Computed properties of NbAu4 (I4/m)

The starting structure is a calculated one from the Alexandria database (agm002166767).

r2SCAN: meta-GGA DFT (our DFT code), gave the structure
HSE06: hybrid DFT (our DFT code), at the r2SCAN geometry
PBEsol: plane-wave DFT (our DFT code), relaxed for itself
PET-OMat-S: machine-learned potential, relaxed for itself

Computing times, on virtual CPUs of a shared AMD EPYC server
Method | k-points | One run
r2SCAN (our DFT code) | 11×11×11 | 76 s on 1 CPU
r2SCAN (VASP) | 11×11×11 | not given
PBEsol (our DFT code) | 11×11×11 | 47 s on 1 CPU
MS-PBEl (VASP) | 11×11×11 | not given
r2SCAN+D3(BJ)+SOC (our DFT code) | 11×11×11 | 1.8 min on 2 CPUs
HSE06 (our DFT code) | 10×10×10 | 38 s on 12 CPUs
PET-OMat-S | n/a | under 1 s on 1 CPU
PBEsol+DMFT (w2dynamics) | 10×10×10 | not given
One run is the wall time to compute the 5-atom cell from scratch, at fixed geometry with those k-points, plus any analysis of its bands, orbitals and charges, which differs between methods. DMFT's k-points and times are for primitive cells, which can have fewer atoms, and one run covers its bands and all the iterations of its loop.

HSE06 tends to make a metal's bands too wide and its moments too large, so a GGA is often nearer to measurement. The density of states is a broadened average over interpolated bands, and can be 20% or more from the value at the Fermi level itself.

{"space_group": "I4/m (No. 87)", "abc_angstrom": [6.408, 6.408, 4.238], "angles": [90, 90, 90], "sites": [["Nb", "2a", 0, 0, 0], ["Au", "8h", 0.2043, 0.3954, 0]]}

At 0 K, PBEsol finds no imaginary vibration at the zone centre.

Property | Method and value
Formation energy (eV/atom) | r2SCAN gives −0.032, PBEsol gives −0.062, PET-OMat-S gives −0.053
Volume per atom (Å³) | r2SCAN gives 17.40, PBEsol gives 16.95, PET-OMat-S gives 17.81
Bulk modulus (GPa) | PBEsol gives 190, PET-OMat-S gives 148
Density of states at E_F (states/eV per atom) | r2SCAN gives 0.84, HSE06 gives 0.63, PBEsol gives 0.92
Shear modulus (GPa) | PBEsol gives 32, PET-OMat-S gives 32
Debye temperature from elasticity (K) | PBEsol gives 179, PET-OMat-S gives 181
Highest phonon at Γ (cm⁻¹) | PBEsol gives 166, PET-OMat-S gives 150

It has no band gap in r2SCAN. It has none in HSE06 either. Dynamical mean-field theory (PBEsol+DMFT in w2dynamics; U = 3 eV and J = 0.48 eV on Nb d) describes the paramagnet at 600 K. Such results depend on U and J. The paramagnet is a Fermi liquid. It has a mass enhancement of 1.3 and no large unscreened d moment.